Computed properties of TlHCl2 (P21/m)

The starting structure is a calculated one from the Alexandria database (agm005592846).

Our DFT code relaxed the cell in r2SCAN+rVV10, with our DFT code's soft PAW datasets, plane waves to 500 eV, Gaussian smearing of 0.02 eV. That geometry also served for the hybrid HSE06 (our DFT code) and the hybrid HISS+SOC (our DFT code). A copy was also relaxed with rVV10 (our DFT code).

Computing times, on virtual CPUs of a shared AMD EPYC server
Method | k-points | One run
r2SCAN+rVV10 (our DFT code) | 5×5×3 | 27 s on 1 CPU
r2SCAN+rVV10 (VASP) | 5×5×3 | not given
rVV10 (our DFT code) | 5×5×3 | 19 s on 1 CPU
SCAN+rVV10 (VASP) | 5×5×3 | not given
r2SCAN+rVV10 (our DFT code, second run) | 5×5×3 | 21 s on 1 CPU
HSE06 (our DFT code) | 3×3×2 | 26 s on 1 CPU
HISS+SOC (our DFT code) | 3×3×2 | 79 s on 2 CPUs
One run is the wall time to compute the 8-atom cell from scratch, at fixed geometry with those k-points, plus any analysis of its bands, orbitals and charges, which differs between methods.

HISS is a doubly range-separated hybrid on PBE, with exact exchange only at middle range.

Monoclinic, P21/m (No. 11), with a = 4.743 Å, b = 4.500 Å, c = 9.356 Å, β = 98.3°
H 2e (0.490, 1/4, 0.151)
Cl 2e (0.256, 1/4, 0.055), 2e (0.733, 1/4, 0.352)
Tl 2e (0.188, 3/4, 0.318)

Tl has 7 Cl at 3.06 to 3.41 Å.

Property | Method and value
Band gap (eV) | r2SCAN+rVV10 gives 3.83, HSE06 gives 4.40, rVV10 gives 3.27, HISS+SOC gives 4.43
Formation energy (eV/atom) | r2SCAN+rVV10 gives −0.899, rVV10 gives −0.869
Volume per atom (Å³) | r2SCAN+rVV10 gives 24.70, rVV10 gives 25.25
Bulk modulus (GPa) | rVV10 gives 13
Harmonic-mean electron mass (m_e) | r2SCAN+rVV10 gives 0.539, rVV10 gives 0.523
Harmonic-mean hole mass (m_e) | r2SCAN+rVV10 gives 0.94, rVV10 gives 0.92
Shear modulus (GPa) | rVV10 gives 5
Highest TO phonon at Γ (cm⁻¹) | rVV10 gives 2347

In r2SCAN+rVV10 the gap is nearly direct; the valence edge is mainly Cl p and Tl s; the conduction edge is mainly Tl p.

At 0 K, rVV10 finds no imaginary vibration at the zone centre.